Relaxed structures: SrTiO3

Biaxial strain was applied to SrTiO3 in the (10-10) plane. Positive strain is tensile. The atoms and the rest of the lattice relaxed, so that the only stress is the imposed one.

SrTiO3 (R-3), -1.5% biaxial strain in the (10-10) plane, relaxed in r2SCAN (our DFT code):
{"group": "P-1", "cell": {"a": 5.298, "b": 5.405, "c": 6.047, "alpha": 63.72, "beta": 64.04, "gamma": 60.71}, "sites": [["O", "2i", 0.0626, 0.4959, 0.7808], ["O", "2i", 0.3433, 0.9321, 0.2207], ["O", "2i", 0.4919, 0.6599, 0.7811], ["Sr", "2i", 0.1324, 0.1323, 0.6091], ["Ti", "2i", 0.3476, 0.3459, 0.9592]]}

SrTiO3 (R-3), -1.5% biaxial strain in the (10-10) plane, relaxed in PBEsol (our DFT code):
{"group": "P-1", "cell": {"a": 5.274, "b": 5.382, "c": 6.0, "alpha": 63.64, "beta": 63.94, "gamma": 60.71}, "sites": [["O", "2i", 0.0625, 0.498, 0.7788], ["O", "2i", 0.3432, 0.9325, 0.2225], ["O", "2i", 0.4939, 0.66, 0.7792], ["Sr", "2i", 0.1319, 0.1318, 0.6106], ["Ti", "2i", 0.3475, 0.3457, 0.9597]]}

SrTiO3 (R-3), -1.5% biaxial strain in the (10-10) plane, relaxed in vdW-DF-cx (SIESTA):
{"group": "P-1", "cell": {"a": 5.304, "b": 5.411, "c": 6.021, "alpha": 63.6, "beta": 63.88, "gamma": 60.7}, "sites": [["O", "2i", 0.0624, 0.5021, 0.7775], ["O", "2i", 0.3462, 0.9326, 0.224], ["O", "2i", 0.4976, 0.6575, 0.778], ["Sr", "2i", 0.1302, 0.1303, 0.6151], ["Ti", "2i", 0.3474, 0.3457, 0.9599]]}

SrTiO3 (R-3), +1.5% biaxial strain in the (10-10) plane, relaxed in r2SCAN (our DFT code):
{"group": "P-1", "cell": {"a": 5.349, "b": 5.355, "c": 6.187, "alpha": 64.54, "beta": 64.55, "gamma": 61.32}, "sites": [["O", "2i", 0.0683, 0.6586, 0.7849], ["O", "2i", 0.3383, 0.5106, 0.2138], ["O", "2i", 0.4916, 0.0642, 0.785], ["Sr", "2i", 0.1296, 0.1357, 0.6054], ["Ti", "2i", 0.3459, 0.3465, 0.9597]]}

SrTiO3 (R-3), +1.5% biaxial strain in the (10-10) plane, relaxed in PBEsol (our DFT code):
{"group": "P-1", "cell": {"a": 5.325, "b": 5.332, "c": 6.139, "alpha": 64.45, "beta": 64.46, "gamma": 61.33}, "sites": [["O", "2i", 0.0678, 0.6588, 0.7831], ["O", "2i", 0.3382, 0.5086, 0.2157], ["O", "2i", 0.4936, 0.0638, 0.7833], ["Sr", "2i", 0.1292, 0.1352, 0.6066], ["Ti", "2i", 0.3457, 0.3462, 0.9603]]}

SrTiO3 (R-3), +1.5% biaxial strain in the (10-10) plane, relaxed in vdW-DF-cx (SIESTA):
{"group": "P-1", "cell": {"a": 5.356, "b": 5.362, "c": 6.16, "alpha": 64.4, "beta": 64.41, "gamma": 61.32}, "sites": [["O", "2i", 0.0678, 0.656, 0.7818], ["O", "2i", 0.3406, 0.505, 0.2168], ["O", "2i", 0.4982, 0.0635, 0.7819], ["Sr", "2i", 0.128, 0.1338, 0.6106], ["Ti", "2i", 0.3457, 0.3461, 0.9607]]}

SrTiO3 (R-3), +3% biaxial strain in the (10-10) plane, relaxed in r2SCAN (our DFT code):
{"group": "P-1", "cell": {"a": 5.321, "b": 5.337, "c": 6.255, "alpha": 65.01, "beta": 65.04, "gamma": 62.63}, "sites": [["O", "2i", 0.0711, 0.6582, 0.7868], ["O", "2i", 0.3368, 0.5122, 0.211], ["O", "2i", 0.4897, 0.0638, 0.7876], ["Sr", "2i", 0.1281, 0.1399, 0.6051], ["Ti", "2i", 0.345, 0.3463, 0.9598]]}

SrTiO3 (R-3), +3% biaxial strain in the (10-10) plane, relaxed in PBEsol (our DFT code):
{"group": "P-1", "cell": {"a": 5.297, "b": 5.314, "c": 6.208, "alpha": 64.91, "beta": 64.94, "gamma": 62.64}, "sites": [["O", "2i", 0.0704, 0.6586, 0.7851], ["O", "2i", 0.3367, 0.5103, 0.213], ["O", "2i", 0.4915, 0.0632, 0.786], ["Sr", "2i", 0.1277, 0.1395, 0.6061], ["Ti", "2i", 0.3447, 0.3459, 0.9604]]}

SrTiO3 (R-3), +3% biaxial strain in the (10-10) plane, relaxed in vdW-DF-cx (SIESTA):
{"group": "P-1", "cell": {"a": 5.328, "b": 5.343, "c": 6.226, "alpha": 64.9, "beta": 64.93, "gamma": 62.63}, "sites": [["O", "2i", 0.0706, 0.6555, 0.7838], ["O", "2i", 0.3386, 0.5075, 0.2137], ["O", "2i", 0.4968, 0.0626, 0.7843], ["Sr", "2i", 0.1268, 0.1382, 0.6094], ["Ti", "2i", 0.3448, 0.3456, 0.961]]}

SrTiO3 (R-3), +3% biaxial strain in the (10-10) plane, other dimensions held, relaxed in r2SCAN (our DFT code):
{"group": "P-1", "cell": {"a": 5.419, "b": 5.419, "c": 6.262, "alpha": 64.77, "beta": 64.77, "gamma": 61.48}, "sites": [["O", "2i", 0.0655, 0.4867, 0.7878], ["O", "2i", 0.3406, 0.9307, 0.212], ["O", "2i", 0.4857, 0.6621, 0.7891], ["Sr", "2i", 0.1363, 0.1301, 0.6046], ["Ti", "2i", 0.3486, 0.3471, 0.9558]]}

SrTiO3 (R-3), +3% biaxial strain in the (10-10) plane, other dimensions held, relaxed in PBEsol (our DFT code):
{"group": "P-1", "cell": {"a": 5.395, "b": 5.395, "c": 6.214, "alpha": 64.68, "beta": 64.68, "gamma": 61.48}, "sites": [["O", "2i", 0.0647, 0.4884, 0.7864], ["O", "2i", 0.3401, 0.9316, 0.2134], ["O", "2i", 0.4874, 0.6624, 0.7874], ["Sr", "2i", 0.136, 0.1298, 0.6055], ["Ti", "2i", 0.3482, 0.3467, 0.9567]]}

SrTiO3 (R-3), +3% biaxial strain in the (10-10) plane, other dimensions held, relaxed in vdW-DF-cx (SIESTA):
{"group": "P-1", "cell": {"a": 5.425, "b": 5.425, "c": 6.236, "alpha": 64.63, "beta": 64.63, "gamma": 61.48}, "sites": [["O", "2i", 0.0641, 0.493, 0.7851], ["O", "2i", 0.3427, 0.9318, 0.2147], ["O", "2i", 0.4907, 0.6604, 0.7865], ["Sr", "2i", 0.1348, 0.1288, 0.6087], ["Ti", "2i", 0.3478, 0.3467, 0.9573]]}
